Computed properties of La3Ti2FeO9 (P4/mmm)

The starting structure is that of LaTiO3 (Pm-3m), with 1/3 of the Ti replaced by Fe in one ordered arrangement.

PBEsol: plane-wave DFT, gave the structure
MACE-MPA-0: machine-learned potential, relaxed for itself

Computing times, on virtual CPUs of a shared Intel Xeon (Granite Rapids) server
Method | k-points | One run
PBEsol | 8×8×3 | 92 s on 2 CPUs
HSE06 | 4×4×2 | 18 min on 2 CPUs
MACE-MPA-0 | n/a | under 1 s on 1 CPU
One run is the wall time to compute the 15-atom cell from scratch, at fixed geometry with those k-points, plus any analysis of its bands, orbitals and charges, which differs between methods.

A machine-learned potential finds that this structure, once disturbed, distorts and gains at least 22 meV per atom. The density of states is a broadened average over interpolated bands, and can be 20% or more from the value at the Fermi level itself. The spins were started parallel, and another order may lie lower.

The crystal is tetragonal (P4/mmm). Its primitive cell in extended XYZ format, in Å:
15
Lattice="3.8903 0 0 0 3.8903 0 0 0 11.4897" pbc="T T T"
O 0 1.945 5.745
O 1.945 1.945 7.63
O 1.945 0 5.745
O 0 1.945 1.879
O 1.945 1.945 3.86
O 1.945 0 1.879
O 0 1.945 9.611
O 1.945 1.945 0
O 1.945 0 9.611
Ti 1.945 1.945 1.97
Ti 1.945 1.945 9.52
Fe 1.945 1.945 5.745
La 0 0 7.463
La 0 0 4.027
La 0 0 0

Property | PBEsol | MACE-MPA-0
Formation energy (eV/atom) | −3.042 | n/a
Spin moment per atom (μB) | 0.08 | n/a
Volume per atom (Å³) | 11.59 | 12.40
Density of states within 0.4 eV of E_F (states/eV per atom) | 0.41 | n/a

It has no band gap in PBEsol, and the states at the Fermi level are mainly Fe d and Ti d. With 10×10×4 k-points in place of 8×8×3, PBEsol gives a spin moment per atom of 0.05 μB. r2SCAN in a DFT program has no result, as it didn't converge within the allowed steps.

At 0 K, MACE-MPA-0 finds it unstable, with imaginary vibration at the zone centre (down to 78i cm⁻¹).